Relaxed structures: SiO2

In SiO2, one Si atom in 8 was replaced by B, Al or Sb. All runs used one cell of 24 atoms, in which the atoms and the lattice relaxed.

B substituting for Si in SiO2 (P42/mnm), 1 in 8, relaxed in PBE:
24
Lattice="-0.0266 0 -6.0654 -6.0704 0 -0.0264 3.0485 5.3337 3.0459" pbc="T T T"
O -0.026 1.332 -4.921
O -3.031 1.332 -4.339
Si -3.107 0.004 -3.053
O -1.215 0.014 -3.063
O -1.215 2.65 -3.063
Si -3.107 2.66 -3.053
O 1.101 2.697 -3.069
Si -0.097 4.057 -3.059
O -1.279 5.235 -3.065
Si -0.042 1.332 -3.028
O -3.126 1.332 -2.037
O -3.086 3.971 -1.884
O 0 1.332 -1.191
O -0.073 4.019 -1.187
O -1.869 0.082 0.032
O -1.869 2.582 0.032
Si 0.092 2.678 -0.028
O -4.301 2.763 -0.045
Si -3.119 3.941 -0.04
O -1.921 5.301 -0.049
B -2.322 1.332 0.517
O -0.037 4.027 1.162
O -3.094 3.979 1.832
Si -2.93 5.32 2.992

Al substituting for Si in SiO2 (P42/mnm), 1 in 8, relaxed in PBE:
{"group": "Immm", "cell": {"a": 5.989, "b": 6.049, "c": 10.845}, "sites": [["Al", "2d", 0, 0.5, 0], ["O", "4g", 0, 0.1888, 0], ["O", "4h", 0, 0.1921, 0.5], ["O", "8l", 0, 0.1938, 0.2477], ["O", "8m", 0.1919, 0.5, 0.3757], ["O", "8m", 0.2007, 0.5, 0.1318], ["Si", "2b", 0, 0.5, 0.5], ["Si", "4i", 0, 0, 0.1226], ["Si", "4i", 0, 0, 0.3727], ["Si", "4j", 0, 0.5, 0.2492]]}

Sb substituting for Si in SiO2 (P42/mnm), 1 in 8, spin-polarized, relaxed in PBE:
{"group": "Immm", "cell": {"a": 6.09, "b": 6.23, "c": 11.107}, "sites": [["O", "4g", 0, 0.1727, 0], ["O", "4h", 0, 0.1856, 0.5], ["O", "8l", 0, 0.1918, 0.2464], ["O", "8m", 0.1891, 0.5, 0.3785], ["O", "8m", 0.2068, 0.5, 0.1466], ["Sb", "2d", 0, 0.5, 0], ["Si", "2b", 0, 0.5, 0.5], ["Si", "4i", 0, 0, 0.1271], ["Si", "4i", 0, 0, 0.3695], ["Si", "4j", 0, 0.5, 0.2578]]}
